Relaxed structures: Ti2InGa

In Ti2InGa, every Ga atom was replaced by Si or Ge. Each began in the structure of Ti2InGa, and the atoms and the lattice relaxed within its symmetry.

Ti2InGa (P4/mmm), relaxed in r2SCAN (VASP):
{"group": "P4/mmm", "cell": {"a": 2.9, "c": 8.202}, "sites": [["Ga", "1d", 0.5, 0.5, 0.5], ["In", "1c", 0.5, 0.5, 0], ["Ti", "2g", 0, 0, 0.2742]]}

Ti2InGa (P4/mmm), relaxed in PBEsol (VASP):
{"group": "P4/mmm", "cell": {"a": 2.88, "c": 8.094}, "sites": [["Ga", "1d", 0.5, 0.5, 0.5], ["In", "1c", 0.5, 0.5, 0], ["Ti", "2g", 0, 0, 0.2738]]}

Ti2InGa (P4/mmm), relaxed in vdW-DF2 (VASP):
{"group": "P4/mmm", "cell": {"a": 2.984, "c": 8.388}, "sites": [["Ga", "1d", 0.5, 0.5, 0.5], ["In", "1c", 0.5, 0.5, 0], ["Ti", "2g", 0, 0, 0.2755]]}

Ti2InGa (P4/mmm), relaxed in TPSS (VASP):
{"group": "P4/mmm", "cell": {"a": 2.896, "c": 8.126}, "sites": [["Ga", "1d", 0.5, 0.5, 0.5], ["In", "1c", 0.5, 0.5, 0], ["Ti", "2g", 0, 0, 0.2741]]}

Ti2InSi (P4/mmm), relaxed in PBEsol (VASP):
{"group": "P4/mmm", "cell": {"a": 2.863, "c": 7.917}, "sites": [["In", "1c", 0.5, 0.5, 0], ["Si", "1d", 0.5, 0.5, 0.5], ["Ti", "2g", 0, 0, 0.2824]]}

Ti2InSi (P4/mmm), relaxed in TPSS (VASP):
{"group": "P4/mmm", "cell": {"a": 2.877, "c": 7.942}, "sites": [["In", "1c", 0.5, 0.5, 0], ["Si", "1d", 0.5, 0.5, 0.5], ["Ti", "2g", 0, 0, 0.2829]]}

Ti2InGe (P4/mmm), relaxed in vdW-DF2 (VASP):
{"group": "P4/mmm", "cell": {"a": 3.031, "c": 8.209}, "sites": [["Ge", "1d", 0.5, 0.5, 0.5], ["In", "1c", 0.5, 0.5, 0], ["Ti", "2g", 0, 0, 0.2764]]}

Ti2InGe (P4/mmm), relaxed in TPSS (VASP):
{"group": "P4/mmm", "cell": {"a": 2.921, "c": 7.938}, "sites": [["Ge", "1d", 0.5, 0.5, 0.5], ["In", "1c", 0.5, 0.5, 0], ["Ti", "2g", 0, 0, 0.2761]]}

Ti2InSi (P4/mmm), held on the lattice of Ti2InGa, relaxed in r2SCAN (VASP):
{"group": "P4/mmm", "cell": {"a": 2.9, "c": 8.202}, "sites": [["In", "1c", 0.5, 0.5, 0], ["Si", "1d", 0.5, 0.5, 0.5], ["Ti", "2g", 0, 0, 0.2845]]}

Ti2InSi (P4/mmm), held on the lattice of Ti2InGa, relaxed in PBEsol (VASP):
{"group": "P4/mmm", "cell": {"a": 2.88, "c": 8.094}, "sites": [["In", "1c", 0.5, 0.5, 0], ["Si", "1d", 0.5, 0.5, 0.5], ["Ti", "2g", 0, 0, 0.2836]]}

Ti2InSi (P4/mmm), held on the lattice of Ti2InGa, relaxed in TPSS (VASP):
{"group": "P4/mmm", "cell": {"a": 2.896, "c": 8.127}, "sites": [["In", "1c", 0.5, 0.5, 0], ["Si", "1d", 0.5, 0.5, 0.5], ["Ti", "2g", 0, 0, 0.2841]]}
